Relaxed structures: RuRh5Pd2

One point defect at a time was put into RuRh5Pd2: Ru vacancy; Pd vacancy. The perfect cell has 32 atoms. Its lattice was held, and the atoms relaxed.

A neutral Ru vacancy in RuRh5Pd2 (I4/mmm), 32-atom cell, relaxed in r2SCAN:
{"group": "C2/m", "cell": {"a": 10.801, "b": 10.801, "c": 8.136, "beta": 109.38}, "sites": [["Pd", "4i", 0.125, 0, 0.501], ["Pd", "4i", 0.126, 0.5, 0.5027], ["Pd", "8j", 0.1248, 0.2498, 0.499], ["Rh", "4g", 0, 0.2496, 0], ["Rh", "4i", 0.2497, 0, 0.9973], ["Rh", "8j", 0.0632, 0.1234, 0.7633], ["Rh", "8j", 0.066, 0.3751, 0.7611], ["Rh", "8j", 0.181, 0.1221, 0.2335], ["Rh", "8j", 0.1846, 0.374, 0.2411], ["Ru", "2b", 0, 0.5, 0], ["Ru", "4e", 0.25, 0.25, 0]]}

A neutral Ru vacancy in RuRh5Pd2 (I4/mmm), 32-atom cell, relaxed in PBEsol:
{"group": "C2/m", "cell": {"a": 10.743, "b": 10.743, "c": 8.083, "beta": 109.41}, "sites": [["Pd", "4i", 0.125, 0, 0.5009], ["Pd", "4i", 0.1259, 0.5, 0.5025], ["Pd", "8j", 0.1249, 0.2499, 0.4996], ["Rh", "4g", 0, 0.2498, 0], ["Rh", "4i", 0.2498, 0, 0.9977], ["Rh", "8j", 0.063, 0.1235, 0.7623], ["Rh", "8j", 0.0655, 0.375, 0.7601], ["Rh", "8j", 0.1815, 0.1223, 0.235], ["Rh", "8j", 0.1848, 0.3741, 0.2418], ["Ru", "2b", 0, 0.5, 0], ["Ru", "4e", 0.25, 0.25, 0]]}

A neutral Pd vacancy in RuRh5Pd2 (I4/mmm), 32-atom cell, relaxed in r2SCAN:
31
Lattice="7.6372 0 0 0 -7.6372 0 -1.9093 -1.9093 -7.6752" pbc="T T T"
Rh 0.004 -7.642 -7.669
Ru -1.906 -5.725 -7.672
Rh 3.814 -3.814 -7.669
Ru 1.907 -1.911 -7.661
Rh 1.904 -7.632 -5.823
Rh 5.732 -7.622 -5.843
Rh -0.015 -5.723 -5.837
Rh 3.833 -5.724 -5.843
Rh 1.904 -3.824 -5.817
Rh 5.733 -3.833 -5.837
Rh -0.006 -1.915 -5.817
Rh 3.824 -1.914 -5.823
Pd -0.07 -7.567 -3.858
Pd 3.886 -7.57 -3.867
Pd -0.07 -3.889 -3.851
Pd 3.889 -3.888 -3.858
Pd 1.909 -5.727 -3.816
Pd 1.909 -1.91 -3.812
Pd 5.728 -1.909 -3.816
Rh 1.914 -7.632 -1.857
Rh 3.824 -1.905 -1.857
Rh 5.724 -7.623 -1.843
Rh -0.013 -5.732 -1.832
Rh 3.833 -5.732 -1.843
Rh 1.914 -3.822 -1.849
Rh 5.724 -3.832 -1.832
Rh -0.004 -1.904 -1.849
Rh 5.724 -5.732 -0.008
Ru 3.815 -3.816 -0.006
Rh 1.914 -1.905 -0.014
Ru 0.002 -0.003 -0.006

A neutral Pd vacancy in RuRh5Pd2 (I4/mmm), 32-atom cell, relaxed in PBEsol:
31
Lattice="7.5962 0 0 0 -7.5962 0 -1.899 -1.899 -7.6236" pbc="T T T"
Rh 0.004 -7.6 -7.62
Ru -1.896 -5.694 -7.62
Rh 3.794 -3.795 -7.62
Ru 1.897 -1.901 -7.612
Rh 1.895 -7.591 -5.778
Rh 5.7 -7.582 -5.796
Rh -0.015 -5.693 -5.79
Rh 3.813 -5.694 -5.796
Rh 1.894 -3.803 -5.773
Rh 5.701 -3.813 -5.79
Rh -0.005 -1.904 -5.773
Rh 3.803 -1.903 -5.778
Pd -0.063 -7.532 -3.83
Pd 3.859 -7.535 -3.837
Pd 1.899 -5.697 -3.793
Pd -0.064 -3.862 -3.823
Pd 3.862 -3.861 -3.83
Pd 1.898 -1.9 -3.791
Pd 5.698 -1.899 -3.793
Rh 1.903 -7.591 -1.85
Rh 3.803 -1.895 -1.85
Rh 5.694 -7.582 -1.837
Rh -0.012 -5.701 -1.828
Rh 3.812 -5.7 -1.837
Rh 1.904 -3.801 -1.843
Rh 5.694 -3.81 -1.828
Rh -0.003 -1.895 -1.843
Rh 5.694 -5.7 -0.007
Ru 3.795 -3.796 -0.003
Rh 1.903 -1.895 -0.012
Ru 0.002 -0.003 -0.003
